Relaxed structures: ZrSiO4

Films of ZrSiO4 with (110) faces were cut to different thicknesses. Each has the bulk's composition, and bare surfaces. Indices refer to the conventional cell of the ordered crystal (F-43m). The in-plane lattice was held at the bulk's, and all atoms relaxed.

The (110) surface of ZrSiO4 (F-43m), 5.8 Å film, relaxed in PBEsol (Quantum ESPRESSO):
12
Lattice="8.2465 0 0 0 5.8312 0 0 0 18.5783" pbc="T T F"
O 7.105 2.916 6.877
Zr 1.97 0 7.85
O 0.989 1.602 8.017
Si 8.168 2.916 7.993
O 0.989 4.229 8.017
O 3.457 0 9.005
O 7.58 2.916 9.573
Si 4.045 0 10.585
O 5.112 1.313 10.561
O 5.112 4.518 10.561
Zr 6.093 2.916 10.728
O 2.982 0 11.702

The (110) surface of ZrSiO4 (F-43m), 8.8 Å film, relaxed in PBEsol (Quantum ESPRESSO):
18
Lattice="8.2465 0 0 0 5.8312 0 0 0 21.4957" pbc="T T F"
O 7.464 2.916 6.402
Si 8.162 2.916 7.776
Zr 1.962 0 7.931
O 0.972 1.586 8.009
O 0.972 4.245 8.009
O 7.3 2.916 9.181
O 3.174 0 9.411
Si 4.135 0 10.748
O 5.035 1.333 10.748
Zr 6.191 2.916 10.748
O 5.035 4.498 10.748
O 3.174 0 12.085
O 7.3 2.916 12.315
O 0.972 1.586 13.486
O 0.972 4.245 13.486
Zr 1.962 0 13.565
Si 8.162 2.916 13.72
O 7.464 2.916 15.094

The (110) surface of ZrSiO4 (F-43m), 11.7 Å film, relaxed in PBEsol (Quantum ESPRESSO):
24
Lattice="8.2465 0 0 0 5.8312 0 0 0 24.4131" pbc="T T F"
O 7.299 2.916 6.693
Zr 1.973 0 7.886
Si 8.167 2.916 7.969
O 0.993 1.588 8.075
O 0.993 4.243 8.075
O 3.356 0 9.194
O 7.466 2.916 9.468
Si 4.122 0 10.661
O 5.041 1.33 10.759
O 5.041 4.501 10.759
Zr 6.17 2.916 10.88
O 2.982 0 11.814
O 7.105 2.916 12.599
Zr 2.046 0 13.533
O 0.918 1.585 13.655
O 0.918 4.246 13.655
Si 8.245 2.916 13.752
O 3.343 0 14.945
O 7.479 2.916 15.219
O 5.116 1.328 16.338
O 5.116 4.503 16.338
Si 4.043 0 16.444
Zr 6.096 2.916 16.527
O 3.176 0 17.72
